Relaxed structures: Mo2PtAg

A uniaxial stress strained Mo2PtAg along [010]. Positive strain is tensile. Indices refer to the conventional cell of the ordered crystal (Pmm2). The atoms and the rest of the lattice relaxed, so that the only stress is the imposed one.

Mo2PtAg (Pmm2), relaxed in LDA (VASP):
{"group": "Pmm2", "cell": {"a": 2.697, "b": 4.485, "c": 4.958}, "sites": [["Ag", "1c", 0.5, 0, 0.3469], ["Mo", "1a", 0, 0, 0.8457], ["Mo", "1b", 0, 0.5, 0.1501], ["Pt", "1d", 0.5, 0.5, 0.6573]]}

Mo2PtAg (Pmm2), -1.2% uniaxial strain along [010], relaxed in LDA (VASP):
{"group": "Pmm2", "cell": {"a": 2.703, "b": 4.432, "c": 4.978}, "sites": [["Ag", "1c", 0.5, 0, 0.3468], ["Mo", "1a", 0, 0, 0.8458], ["Mo", "1b", 0, 0.5, 0.1496], ["Pt", "1d", 0.5, 0.5, 0.6578]]}

Mo2PtAg (Pmm2), -2.4% uniaxial strain along [010], relaxed in LDA (VASP):
{"group": "Pmm2", "cell": {"a": 2.711, "b": 4.378, "c": 5.001}, "sites": [["Ag", "1c", 0.5, 0, 0.3467], ["Mo", "1a", 0, 0, 0.846], ["Mo", "1b", 0, 0.5, 0.149], ["Pt", "1d", 0.5, 0.5, 0.6584]]}

Mo2PtAg (Pmm2), -3.6% uniaxial strain along [010], relaxed in LDA (VASP):
{"group": "Pmm2", "cell": {"a": 2.718, "b": 4.324, "c": 5.027}, "sites": [["Ag", "1c", 0.5, 0, 0.3466], ["Mo", "1a", 0, 0, 0.8461], ["Mo", "1b", 0, 0.5, 0.1484], ["Pt", "1d", 0.5, 0.5, 0.659]]}

Mo2PtAg (Pmm2), -3.6% uniaxial strain along [010], other dimensions held, relaxed in LDA (VASP):
{"group": "Pmm2", "cell": {"a": 2.697, "b": 4.324, "c": 4.958}, "sites": [["Ag", "1c", 0.5, 0, 0.346], ["Mo", "1a", 0, 0, 0.8455], ["Mo", "1b", 0, 0.5, 0.1503], ["Pt", "1d", 0.5, 0.5, 0.6582]]}
